Relaxed structures: Co14AuNi12

A second Au atom was put on Co sites at different distances from the first, in Au-doped Co5Ni4. All runs used one cell of 27 atoms, in which the atoms and the lattice relaxed.

Co14AuNi12 (I4/mmm), spin-polarized, relaxed in r2SCAN:
{"group": "I4/mmm", "cell": {"a": 7.426, "c": 10.665}, "sites": [["Au", "2a", 0, 0, 0], ["Co", "4e", 0, 0, 0.3334], ["Co", "8h", 0.1656, 0.1656, 0.5], ["Co", "16m", 0.1714, 0.1714, 0.1726], ["Ni", "8i", 0, 0.3407, 0], ["Ni", "16n", 0, 0.3346, 0.3337]]}

Co14AuNi12 (I4/mmm), spin-polarized, relaxed in PBEsol:
{"group": "I4/mmm", "cell": {"a": 7.404, "c": 10.483}, "sites": [["Au", "2a", 0, 0, 0], ["Co", "4e", 0, 0, 0.3327], ["Co", "8h", 0.1654, 0.1654, 0.5], ["Co", "16m", 0.1713, 0.1713, 0.1721], ["Ni", "8i", 0, 0.339, 0], ["Ni", "16n", 0, 0.3316, 0.3336]]}

Co13Au2Ni12 (Cm), close pair, spin-polarized, relaxed in r2SCAN:
{"group": "Cm", "cell": {"a": 10.674, "b": 10.521, "c": 7.563, "beta": 134.67}, "sites": [["Au", "2a", 0.3403, 0, 0.3407], ["Au", "2a", 0.4927, 0.5, 0.9936], ["Co", "2a", 0.0002, 0, 0.3452], ["Co", "2a", 0.1662, 0.5, 0.662], ["Co", "2a", 0.1668, 0.5, 0.0027], ["Co", "2a", 0.1677, 0.5, 0.3309], ["Co", "2a", 0.3349, 0, 0.6796], ["Co", "2a", 0.3366, 0, 0.9915], ["Co", "2a", 0.4983, 0.5, 0.6533], ["Co", "4b", 0.001, 0.3336, 0.0009], ["Co", "4b", 0.1675, 0.1746, 0.3452], ["Co", "4b", 0.3268, 0.3291, 0.6532], ["Ni", "4b", 0.0034, 0.3293, 0.674], ["Ni", "4b", 0.0038, 0.3298, 0.3328], ["Ni", "4b", 0.1663, 0.1724, 0.9931], ["Ni", "4b", 0.1666, 0.1675, 0.6684], ["Ni", "4b", 0.3289, 0.3294, 0.9998], ["Ni", "4b", 0.3338, 0.3321, 0.3327]]}

Co13Au2Ni12 (Cm), close pair, spin-polarized, relaxed in PBEsol:
{"group": "Cm", "cell": {"a": 10.597, "b": 10.501, "c": 7.485, "beta": 134.91}, "sites": [["Au", "2a", 0.0069, 0, 0.0075], ["Au", "2a", 0.159, 0.5, 0.6588], ["Co", "2a", 0.0013, 0, 0.6571], ["Co", "2a", 0.1641, 0.5, 0.3188], ["Co", "2a", 0.1663, 0.5, 0.0099], ["Co", "2a", 0.3323, 0, 0.9972], ["Co", "2a", 0.3325, 0, 0.3296], ["Co", "2a", 0.3341, 0, 0.6698], ["Co", "2a", 0.499, 0.5, 0.3433], ["Co", "4b", 0.1731, 0.1706, 0.0004], ["Co", "4b", 0.3321, 0.3262, 0.0081], ["Co", "4b", 0.4994, 0.1659, 0.9996], ["Ni", "4b", 0.168, 0.1664, 0.6687], ["Ni", "4b", 0.1698, 0.1696, 0.3402], ["Ni", "4b", 0.3323, 0.3337, 0.3321], ["Ni", "4b", 0.3348, 0.3285, 0.6622], ["Ni", "4b", 0.4953, 0.1692, 0.323], ["Ni", "4b", 0.4973, 0.1695, 0.6697]]}

Co13Au2Ni12 (I4/mmm), far pair, spin-polarized, relaxed in r2SCAN:
{"group": "I4/mmm", "cell": {"a": 7.495, "c": 10.731}, "sites": [["Au", "4e", 0, 0, 0.3358], ["Co", "2a", 0, 0, 0], ["Co", "8h", 0.1798, 0.1798, 0.5], ["Co", "16m", 0.1706, 0.1706, 0.1615], ["Ni", "8i", 0, 0.3343, 0], ["Ni", "16n", 0, 0.3409, 0.3338]]}

Co13Au2Ni12 (I4/mmm), far pair, spin-polarized, relaxed in PBEsol:
{"group": "I4/mmm", "cell": {"a": 7.476, "c": 10.536}, "sites": [["Au", "4e", 0, 0, 0.1649], ["Co", "2b", 0, 0, 0.5], ["Co", "8h", 0.1783, 0.1783, 0], ["Co", "16m", 0.1706, 0.1706, 0.3382], ["Ni", "8j", 0, 0.3308, 0.5], ["Ni", "16n", 0, 0.3388, 0.1663]]}
